KYbF3 (Pm-3m)

KYbF3 was derived from CsYbF3 (Pm-3m) by replacing Cs by K.

Method
We optimised the atoms and lattice with plane-wave r2SCAN in VASP, keeping the symmetry. We then ran the hybrid HSE06 (VASP) on the result. For comparison we relaxed it with PBEsol (VASP).

Computing times, on virtual CPUs of a shared Intel Xeon server
Method | k-points | One run
r2SCAN (VASP) | 9×9×9 | 2 min on 1 CPU
PBEsol (VASP) | 9×9×9 | 37 s on 1 CPU
HLE17 (VASP) | 9×9×9 | 2.1 min on 1 CPU
r2SCAN+rVV10 (VASP) | 9×9×9 | 2.3 min on 2 CPUs
HSE06 (VASP) | 4×4×4 | 3.4 min on 4 CPUs
HSE06+BSE (VASP) | 5×5×5 | 4.9 min on 16 CPUs
One run is the wall time to compute the 5-atom cell from scratch, at fixed geometry with those k-points, plus any analysis of its bands, orbitals and charges, which differs between methods. Semilocal runs correct the energies, forces and stresses of HSE06 (VASP) for a coarse k-mesh, and a single run's time leaves them out. The time of a method with +BSE in its name includes its semilocal bands and screening, but not the run whose gap it borrows.

A machine-learned potential finds that this structure, once disturbed, distorts and gains at least 152 meV per atom. Optical values are for the mean permittivity over polarisations, from direct transitions, broadened by 0.1 eV or more, and lack excitons, local fields and phonons. They have a k-mesh of their own (24×24×24), which can leave them a few per cent off. For HSE06 they come from the transitions of r2SCAN, all moved by the difference between the direct gaps, which can jump by a few tenths of an eV where that gap changes its k-point or its bands. The onset of absorption is not the band gap. In tests on known crystals, it was typically 23% too low in PBEsol and 8% too low in r2SCAN, but 9% too high with the hybrid HSE06. r2SCAN: The 4f electrons are frozen in the core as in Yb2+, so there are no 4f levels or moments. HSE06: The 4f electrons are frozen in the core as in Yb2+, so there are no 4f levels or moments. PBEsol: The 4f electrons are frozen in the core as in Yb2+, so there are no 4f levels or moments. r2SCAN (VASP): With the Yb_2 pseudopotential, volumes can be far from those in all-electron runs with the same functional: YbO's is 5% smaller and YbF2's over 10% smaller, while YbS's is 4% larger. PBEsol (VASP): With the Yb_2 pseudopotential, volumes can be far from those in all-electron runs with the same functional: YbO's is 5% smaller and YbF2's over 10% smaller, while YbS's is 4% larger. The HSE06 k-mesh is coarse, which can put its gap about 0.05 eV off.

Structure
The crystal is cubic (Pm-3m). Its primitive cell in JSON:
{"lattice_angstrom": [[4.3252, 0.0, 0.0], [0.0, 4.3252, 0.0], [0.0, 0.0, 4.3252]], "species": ["F", "F", "F", "K", "Yb"], "fractional": [[0.0, 0.5, 0.5], [0.5, 0.0, 0.5], [0.5, 0.5, 0.0], [0.0, 0.0, 0.0], [0.5, 0.5, 0.5]]}

Properties
Property | r2SCAN | HSE06 | PBEsol
Band gap (eV) | 7.21 | 8.51 | 6.27
Formation energy (eV/atom) | −3.974 | n/a | −3.683
Volume per atom (Å³) | 16.18 | n/a | 16.15
Onset of strong absorption (10 per μm), in eV | 8.52 | 9.62 | 7.60

In r2SCAN the gap is direct; the valence edge is mainly F p and Yb p; the conduction edge is mainly Yb s, K s and F s. In ABINIT, PBEsol gives a formation energy of −3.039 eV/atom (while in VASP it gives −3.683 eV/atom). All-electron PBEsol in the program Elk disagrees on the band gap, giving 0.00 eV. Excitons were added by the Bethe-Salpeter equation (HSE06+BSE, in VASP), on PBEsol bands moved rigidly to the gap of HSE06. In tests, such excitons' binding energies lay up to 35% above those of published calculations. The ions are held still. In a polar crystal their screening weakens the real binding, at times severalfold if it is well under 1 eV. The equation's k-mesh and limited bands can put its refractive index 5% off, or 10% near the absorption edge. HSE06's gap is often 1 to 3 eV too narrow in a wide-gap crystal, and about 1 eV in a thin film, which puts the excitons too low by as much, and an index up to 15% too high. In HSE06+BSE, the lowest direct exciton's binding energy is 1.32 eV, the lowest bright exciton's energy is 7.18 eV, the onset of strong absorption is 6.99 eV and the mean refractive index at 589 nm is 1.51. The binding energy counts from the smallest direct gap, and that exciton is bright.

Stability
At 0 K, PBEsol finds a vibration that is very soft or unstable.